Trigonal Cs2SrS2O8 from first principles

Cs2SrS2O8 was modelled from Rb2PbSe2O8 (R-3m) by replacing Rb by Cs, then replacing Se by S, then replacing Pb by Sr.

The geometry is from r2SCAN (our DFT code, 500 eV cutoff) under symmetry constraints. Single-point runs followed with the hybrid HSE06 (VASP). Values from PBEsol (our DFT code) follow a separate relaxation.

Computing times, on virtual CPUs of a shared AMD EPYC server
Method | k-points | One run
r2SCAN (our DFT code) | 6×6×6 | 64 s on 1 CPU
PBEsol (our DFT code) | 6×6×6 | 33 s on 1 CPU
TASK (VASP) | 6×6×6 | not given
mBJ (VASP) | 6×6×6 | not given
HSE06 (VASP) | 3×3×3 | not given
RS-DDH (VASP) | 3×3×3 | not given
HSE06+BSE (VASP) | 4×4×4 | not given
One run is the wall time to compute the 13-atom cell from scratch, at fixed geometry with those k-points, plus any analysis of its bands, orbitals and charges, which differs between methods. One run of RS-DDH (VASP) leaves out the run for its permittivity. The time of a method with +BSE in its name includes its semilocal bands and screening, but not the run whose gap it borrows.

The formation energy's elemental references include the S8 molecule.

The crystal is trigonal (R-3m). Its primitive cell in POSCAR format:
Cs2SrS2O8
1.0
5.6714 0 0
-2.8357 -4.9116 0
0 3.2744 -7.7804
O S Cs Sr
8 2 2 1
Direct
0.6718 0.3436 0.0154
0.3282 0.6564 0.9846
0.6984 0.9684 0.2384
0.3016 0.0316 0.7616
0.27 0.54 0.2384
0.73 0.46 0.7616
0.27 0.9684 0.2384
0.73 0.0316 0.7616
0.6088 0.2176 0.8264
0.3912 0.7824 0.1736
0.7968 0.5936 0.3903
0.2032 0.4064 0.6097
0 0 0

At 0 K, r2SCAN finds it unstable, with imaginary vibration at the zone centre (down to 52i cm⁻¹).

Property | r2SCAN | HSE06 | PBEsol
Band gap (eV) | 6.51 | 7.57 | 5.75
Formation energy (eV/atom) | −2.204 | n/a | −2.121
Volume per atom (Å³) | 16.67 | n/a | 16.38
Bulk modulus (GPa) | n/a | n/a | 29
Harmonic-mean electron mass (m_e) | 0.481 | n/a | 0.458
Long-wavelength refractive index | 1.60 | n/a | 1.66

In r2SCAN the gap is nearly direct; the valence edge is mainly O p. The hybrid RS-DDH in the program VASP disagrees on the band gap, giving 9.51 eV. Excitons were added by the Bethe-Salpeter equation (HSE06+BSE, in VASP), on PBEsol bands moved rigidly to the gap of HSE06. In tests, such excitons' binding energies lay up to 35% above those of published calculations. The ions are held still. In a polar crystal their screening weakens the real binding, at times severalfold if it is well under 1 eV. The equation's k-mesh and limited bands can put its refractive index 5% off, or 10% near the absorption edge. HSE06's gap is often 1 to 3 eV too narrow in a wide-gap crystal, and about 1 eV in a thin film, which puts the excitons too low by as much, and an index up to 15% too high. In HSE06+BSE, the lowest direct exciton's binding energy is 1.11 eV and the mean refractive index at 589 nm is 1.70. The binding energy counts from the smallest direct gap, and that exciton is dark or weak.